Crystal record: TiRu3 (Imm2)

This crystal was modelled from CrRu3 (Imm2) by replacing Cr by Ti.

Method
Structure relaxed by r2SCAN in the program VASP. Also run on that structure: RPA@r2SCAN (VASP). Relaxed separately: the machine-learned potential PET-OMat-S.

Computing times, on virtual CPUs of a shared Intel Xeon server
Method | k-points | One run
r2SCAN (VASP) | 13×13×13 | 4.1 min on 2 CPUs
TPSS (VASP) | 13×13×13 | 4.8 min on 2 CPUs
mBEEF (VASP) | 13×13×13 | 5.7 min on 4 CPUs
RPA@r2SCAN (VASP) | n/a | 50 min on 16 CPUs
PET-OMat-S | n/a | under 1 s on 1 CPU
One run is the wall time to compute the 4-atom cell from scratch, at fixed geometry with those k-points, plus any analysis of its bands, orbitals and charges, which differs between methods. The RPA's time for a cell covers about twenty starts of its program, on the primitive cell and several k-meshes, which count as one run.

The RPA's numerical error is about 5 meV per atom in a crystal with a clear gap and 15 in one without, or at times three times that, so it doesn't resolve smaller differences. The Fermi velocity is from interpolated bands, which at times puts it 10 to 20% too low. The density of states is a broadened average over interpolated bands, and can be 20% or more from the value at the Fermi level itself.

Structure
The crystal is orthorhombic (Imm2). Its primitive cell in POSCAR format:
TiRu3
1.0
-2.7644 0 0
0 0 -4.6734
1.3822 -4.3421 -2.3367
Ti Ru
1 3
Direct
0 0.0022 0
0.5 0.5007 0
0.2469 0.4264 0.4938
0.7531 0.9202 0.5062

Properties
Property | Method and value
Formation energy (eV/atom) | r2SCAN gives −0.253, RPA@r2SCAN gives −0.210, PET-OMat-S gives −0.224
Volume per atom (Å³) | r2SCAN gives 14.02, PET-OMat-S gives 14.24
Bulk modulus (GPa) | PET-OMat-S gives 219
Density of states at E_F (states/eV per atom) | r2SCAN gives 0.93
Mean Fermi velocity (10⁵ m/s) | r2SCAN gives 3.8

It has no band gap in r2SCAN, and the states at the Fermi level are mainly Ru d and Ti d.

Stability
At 0 K, PET-OMat-S finds no imaginary vibration in a supercell of 64 atoms.